Computed properties of Ca3Y3AsP2S3 (Cm)

This crystal was modelled from CaYAsS (R3m) by replacing 66.7% of the As by P in an ordered pattern.

Structure relaxed by HSE06 in our DFT code. Relaxed separately: r2SCAN (our DFT code) and the machine-learned potential PET-MAD-S 1.6.

Computing times, on virtual CPUs of a shared AMD EPYC server
Method | k-points | One run
HSE06 (our DFT code) | 3×3×3 | 65 s on 2 CPUs
r2SCAN (our DFT code) | 4×4×4 | 1.7 min on 1 CPU
r2SCAN+rVV10 (our DFT code) | 4×4×4 | 50 s on 1 CPU
TASK (VASP) | 4×4×4 | not given
PET-MAD-S 1.6 | n/a | under 1 s on 1 CPU
One run is the wall time to compute the 12-atom cell from scratch, at fixed geometry with those k-points, plus any analysis of its bands, orbitals and charges, which differs between methods. Semilocal runs correct the energies, forces and stresses of HSE06 (our DFT code) for a coarse k-mesh, and a single run's time leaves them out.

The formation energy's elemental references include orthorhombic P and the S8 molecule.

{"space_group": "Cm (No. 8)", "abc_angstrom": [7.012, 12.145, 7.046], "angles": [90, 109.38, 90], "sites": [["S", "4b", 0.0802, 0.1665, 0.7401], ["S", "2a", 0.5797, 0, 0.74], ["Ca", "4b", 0.3325, 0.331, 0.0046], ["Ca", "2a", 0.3393, 0, 0.004], ["P", "4b", 0.088, 0.3334, 0.2638], ["As", "2a", 0.0862, 0, 0.2588], ["Y", "2a", 0.8259, 0, 0.4906], ["Y", "4b", 0.3321, 0.1688, 0.4898]]}

Band gap (eV): HSE06 gives 1.16, r2SCAN gives 0.83
Formation energy (eV/atom): HSE06 gives −2.000, r2SCAN gives −2.092, PET-MAD-S 1.6 gives −2.091
Volume per atom (Å³): HSE06 gives 23.59, r2SCAN gives 23.65, PET-MAD-S 1.6 gives 23.81
Bulk modulus (GPa): HSE06 gives 68, r2SCAN gives 69, PET-MAD-S 1.6 gives 62

In HSE06 the gap is indirect. PBEsol in our DFT code disagrees on the band gap, giving 0.29 eV.

At 0 K, PBEsol in our DFT code finds no imaginary vibration at the zone centre.